Relaxed structures: BaNi2PAs

Films of BaNi2PAs with (100) faces were cut to different thicknesses. Each has the bulk's composition, and bare surfaces. The in-plane lattice was held at the bulk's, and all atoms relaxed.

The (100) surface of BaNi2PAs (I4mm), 4.0 Å film, relaxed in PBEsol (VASP):
10
Lattice="11.8862 0 0 0 3.9612 0 0 0 14.9806" pbc="T T F"
As 9.56 1.981 5.662
Ni 8.824 0 6.404
P 2.447 1.981 6.476
Ni 3.012 0 7.105
Ba 11.817 0 7.273
Ba 5.873 1.981 7.707
Ni 8.955 1.981 7.876
P 8.39 0 8.504
Ni 2.88 1.981 8.576
As 3.617 0 9.318

The (100) surface of BaNi2PAs (I4mm), 5.9 Å film, relaxed in PBEsol (VASP):
15
Lattice="11.8862 0 0 0 3.9612 0 0 0 16.9612" pbc="T T F"
Ba 5.933 1.981 6.161
P 2.323 1.981 6.519
As 9.705 1.981 6.541
Ni 3.094 0 6.849
Ni 8.678 0 6.881
Ba 0.082 0 8.481
As 4.708 0 8.481
P 7.253 0 8.481
Ni 3.323 1.981 8.481
Ni 8.37 1.981 8.481
Ni 3.094 0 10.112
Ni 8.678 0 10.08
P 2.323 1.981 10.442
As 9.705 1.981 10.42
Ba 5.933 1.981 10.801

The (100) surface of BaNi2PAs (I4mm), 7.9 Å film, relaxed in PBEsol (VASP):
20
Lattice="11.8862 0 0 0 3.9612 0 0 0 18.9418" pbc="T T F"
As 9.45 1.981 6.303
P 2.53 1.981 6.454
Ba 5.929 1.981 6.534
Ni 3.227 0 6.917
Ni 8.588 0 6.911
Ba 0.054 0 7.7
Ni 8.586 1.981 8.544
Ni 3.137 1.981 8.593
As 4.441 0 8.848
P 7.547 0 8.771
As 10.384 1.981 10.094
P 1.604 1.981 10.171
Ni 9.08 0 10.349
Ni 2.643 0 10.398
Ba 5.997 1.981 11.242
Ni 2.645 1.981 12.031
Ni 9.17 1.981 12.024
Ba 11.872 0 12.408
P 8.473 0 12.488
As 3.507 0 12.638
